Computed properties of TiNbPd2 (P4/mmm)

TiNbPd2 was modelled from NbPd (P4/mmm) by replacing 50% of the Nb by Ta in an ordered pattern, then replacing Ta by Ti.

Method
r2SCAN: meta-GGA DFT (our DFT code), gave the structure
HSE06: hybrid DFT (our DFT code), relaxed for itself
PBEsol: plane-wave DFT (our DFT code), relaxed for itself
RPA@r2SCAN: random-phase approximation (VASP), at the r2SCAN geometry

Computing times, on virtual CPUs of a shared Intel Xeon server
Method | k-points | One run
r2SCAN (our DFT code) | 9×9×9 | 50 s on 1 CPU
PBEsol (our DFT code) | 9×9×9 | 37 s on 1 CPU
r2SCAN+SOC (our DFT code) | 9×9×9 | 89 s on 1 CPU
rMS-RPBEl (VASP) | 9×9×9 | not given
HSE06 (our DFT code) | 7×7×7 | 72 s on 2 CPUs
RPA@r2SCAN (VASP) | n/a | not given
One run is the wall time to compute the 4-atom cell from scratch, at fixed geometry with those k-points, plus any analysis of its bands, orbitals and charges, which differs between methods. The RPA's time for a cell covers about twenty starts of its program, on the primitive cell and several k-meshes, which count as one run.

The RPA's numerical error is about 5 meV per atom in a crystal with a clear gap and 15 in one without, or at times three times that, so it doesn't resolve smaller differences. The Fermi velocity is from interpolated bands, which at times puts it 10 to 20% too low. HSE06 tends to make a metal's bands too wide and its moments too large, so a GGA is often nearer to measurement. The density of states is a broadened average over interpolated bands, and can be 20% or more from the value at the Fermi level itself.

Structure
The crystal is tetragonal (P4/mmm). Its primitive cell in extended XYZ format, in Å:
4
Lattice="2.7987 -2.7987 0 2.7987 2.7987 0 0 0 4.0046" pbc="T T T"
Ti 0 0 0
Nb 2.799 0 0
Pd 1.399 1.399 2.002
Pd 1.399 -1.399 2.002

Properties
Property | r2SCAN | HSE06 | PBEsol | RPA@r2SCAN
Formation energy (eV/atom) | −0.392 | −0.422 | −0.424 | −0.402
Volume per atom (Å³) | 15.68 | 15.58 | 15.33 | n/a
Bulk modulus (GPa) | n/a | 188 | 194 | n/a
Density of states at E_F (states/eV per atom) | 1.00 | 0.87 | 1.00 | n/a
Shear modulus (GPa) | n/a | 47 | 71 | n/a
Highest phonon at Γ (cm⁻¹) | 264 | 275 | 267 | n/a
Mean Fermi velocity (10⁵ m/s) | 4.2 | 4.6 | 4.2 | n/a

It has no band gap in r2SCAN, and the states at the Fermi level are mainly Nb d and Ti d. It has none in HSE06 either.

Stability
At 0 K, r2SCAN finds no imaginary vibration at the zone centre.